ReMo6P7 (P-6m2)

ReMo6P7 was modelled from WMo6P7 (P-6m2; itself made from MoP by substitution) by replacing W by Re.

Structure relaxed by LDA in the program Quantum ESPRESSO. Relaxed separately: the machine-learned potential PET-OMat-S.

Computing times, on virtual CPUs of a shared server
Method | k-points | One run
LDA (Quantum ESPRESSO) | 12×12×2 | 4.1 min on 8 CPUs
r2SCAN (VASP) | 12×12×2 | not given
PET-OMat-S | n/a | under 1 s on 1 CPU
One run is the wall time to compute the 14-atom cell from scratch, at fixed geometry with those k-points, plus any analysis of its bands, orbitals and charges, which differs between methods.

The density of states is a broadened average over interpolated bands, and can be 20% or more from the value at the Fermi level itself. The formation energy's elemental references include orthorhombic P.

The crystal is hexagonal (P-6m2). Its primitive cell in extended XYZ format, in Å:
14
Lattice="3.1983 0 0 -1.5991 2.7698 0 0 0 21.9323" pbc="T T T"
P 0 1.847 18.785
P 0 1.847 0
P 0 1.847 3.147
P 0 1.847 6.288
P 0 1.847 9.426
P 0 1.847 12.506
P 0 1.847 15.644
Mo 0 0 17.205
Mo 0 0 20.357
Mo 0 0 1.576
Mo 0 0 4.728
Mo 0 0 7.885
Mo 0 0 14.047
Re 0 0 10.966

Method | Formation energy (eV/atom) | Volume per atom (Å³) | Bulk modulus (GPa) | Density of states within 0.4 eV of E_F (states/eV per atom)
LDA | −0.709 | 13.88 | n/a | 0.37
PET-OMat-S | −0.612 | 14.45 | 216 | n/a

It has no band gap in LDA, and the states at the Fermi level are mainly Mo d.

At 0 K, PET-OMat-S finds no imaginary vibration in a supercell of 56 atoms.